Crystal record: BaPbFeNbO6 (F-43m)

This crystal was modelled from Ba2FeNbO6 (Fm-3m) by replacing 50% of the Ba by Pb in an ordered pattern.

We optimised the atoms and lattice with plane-wave HSE06 in VASP, keeping the symmetry. For comparison we relaxed it with r2SCAN (VASP) and the machine-learned potential CHGNet 0.3.0.

Computing times, on virtual CPUs of a shared Intel Xeon server
Method | k-points | One run
HSE06 (VASP) | 3×3×3 | not given
r2SCAN (VASP) | 7×7×7 | not given
SCAN (GPAW) | 7×7×7 | 7 min on 4 CPUs
MGGAC (VASP) | 7×7×7 | not given
SCAN0 (VASP) | 3×3×3 | not given
CHGNet 0.3.0 | n/a | under 1 s on 1 CPU
PBEsol+DMFT (w2dynamics) | 12×12×12 | not given
One run is the wall time to compute the 10-atom cell from scratch, at fixed geometry with those k-points, plus any analysis of its bands, orbitals and charges, which differs between methods. Semilocal runs correct the energies, forces and stresses of HSE06 (VASP) and SCAN0 (VASP) for a coarse k-mesh, and a single run's time leaves them out. DMFT's k-points and times are for primitive cells, which can have fewer atoms, and one run covers its bands and all the iterations of its loop.

Spin-orbit coupling is left out of the properties listed below, though the crystal holds Pb. The HSE06 k-mesh is coarse, which can put its gap about 0.05 eV off. The spins were started parallel, and another order may lie lower.

Band gap (eV): HSE06 gives 2.77, r2SCAN gives 1.04
Formation energy (eV/atom): HSE06 gives −2.316, r2SCAN gives −2.435
Spin moment per atom (μB): HSE06 gives 0.50, r2SCAN gives 0.50
Volume per atom (Å³): HSE06 gives 12.96, r2SCAN gives 13.07, CHGNet 0.3.0 gives 13.57

In HSE06 the conduction edge is mainly Fe d and Nb d. SCAN0 typically makes a semiconductor's gap 0.7 eV too wide. The hybrid SCAN0 in the program VASP disagrees on the band gap, giving 4.00 eV. Local-orbital LDA in the program SIESTA disagrees on the band gap, giving 0.00 eV. Dynamical mean-field theory (PBEsol+DMFT in w2dynamics; U = 7.2 eV and J = 0.82 eV on Fe d; a static U of 8 eV on O p) describes the paramagnet at 600 K. Such results depend on U and J, and a gap is typically 0.6 eV off. The paramagnet is an insulator, whose states are 42% Fe d just below the gap and 2% just above. It has a gap of about 2.7 eV and unscreened d moments of up to 4.7 μB.

At 0 K, CHGNet 0.3.0 finds it unstable, with imaginary vibration at the zone centre (down to 102i cm⁻¹).

The crystal is cubic (F-43m). Its primitive cell in fractional coordinates:
a, b, c = 5.68, 5.68, 5.68 Å; α, β, γ = 60°, 60°, 60°
O 0.7467 0.2533 0.2533
O 0.2533 0.7467 0.7467
O 0.2533 0.7467 0.2533
O 0.7467 0.2533 0.7467
O 0.2533 0.2533 0.7467
O 0.7467 0.7467 0.2533
Fe 0 0 0
Nb 0.5 0.5 0.5
Pb 0.25 0.25 0.25
Ba 0.75 0.75 0.75

Nb has 6 O at 1.98 Å; Fe has 6 O at 2.03 Å.